Tetragonal LaCoGeN from first principles

The starting structure is a calculated one from the Alexandria database (agm005209085).

Our DFT code relaxed the cell in r2SCAN, with our DFT code's soft PAW datasets, plane waves to 500 eV, Gaussian smearing of 0.1 eV. That geometry also served for the hybrid HSE06 (our DFT code). A copy was also relaxed with PBEsol (our DFT code) and the machine-learned potential MACE-MPA-0.

Computing times, on virtual CPUs of a shared AMD EPYC server
Method | k-points | One run
r2SCAN (our DFT code) | 11×11×5 | 61 s on 1 CPU
r2SCAN (VASP) | 11×11×5 | not given
PBEsol (our DFT code) | 11×11×5 | 40 s on 1 CPU
r2SCAN+rVV10 (our DFT code) | 11×11×5 | 55 s on 1 CPU
v2-sregTM (VASP) | 11×11×5 | not given
HISS (our DFT code) | 6×6×3 | 64 s on 2 CPUs
HSE06 (our DFT code) | 10×10×5 | 64 s on 8 CPUs
MACE-MPA-0 | n/a | under 1 s on 1 CPU
PBEsol+DMFT (w2dynamics) | 10×10×4 | not given
One run is the wall time to compute the 8-atom cell from scratch, at fixed geometry with those k-points, plus any analysis of its bands, orbitals and charges, which differs between methods. DMFT's k-points and times are for primitive cells, which can have fewer atoms, and one run covers its bands and all the iterations of its loop.

The properties listed below are for a state with no moment on Co. HSE06 tends to make a metal's bands too wide and its moments too large, so a GGA is often nearer to measurement. The density of states is a broadened average over interpolated bands, and can be 20% or more from the value at the Fermi level itself.

Tetragonal, P4/nmm (No. 129, origin choice 1), with a = 3.857 Å, c = 8.530 Å
N 2c (0, 1/2, 0.373)
Co 2a (0, 0, 0)
Ge 2c (0, 1/2, 0.146)
La 2c (1/2, 0, 0.343)

Formation energy (eV/atom): r2SCAN gives −0.873, PBEsol gives −0.895, MACE-MPA-0 gives −0.844
Volume per atom (Å³): r2SCAN gives 15.86, PBEsol gives 15.51, MACE-MPA-0 gives 15.95
Bulk modulus (GPa): PBEsol gives 146, MACE-MPA-0 gives 116
Density of states at E_F (states/eV per atom): r2SCAN gives 0.45, HSE06 gives 0.28, PBEsol gives 0.52
Shear modulus (GPa): PBEsol gives 69, MACE-MPA-0 gives 52
Debye temperature from elasticity (K): PBEsol gives 401, MACE-MPA-0 gives 350
Highest phonon at Γ (cm⁻¹): PBEsol gives 597, MACE-MPA-0 gives 516

It has no band gap in r2SCAN. It has none in HSE06 either. Dynamical mean-field theory (PBEsol+DMFT in w2dynamics; U = 8.1 eV and J = 0.88 eV on Co d; a static U of 6 eV on N p; no 4f states) describes the paramagnet at 600 K. Such results depend on U and J, and some true Mott insulators stay metals. The paramagnet is a Fermi liquid. It has a mass enhancement of 1.3 and no large unscreened d moment.

At 0 K, PBEsol finds no imaginary vibration at the zone centre.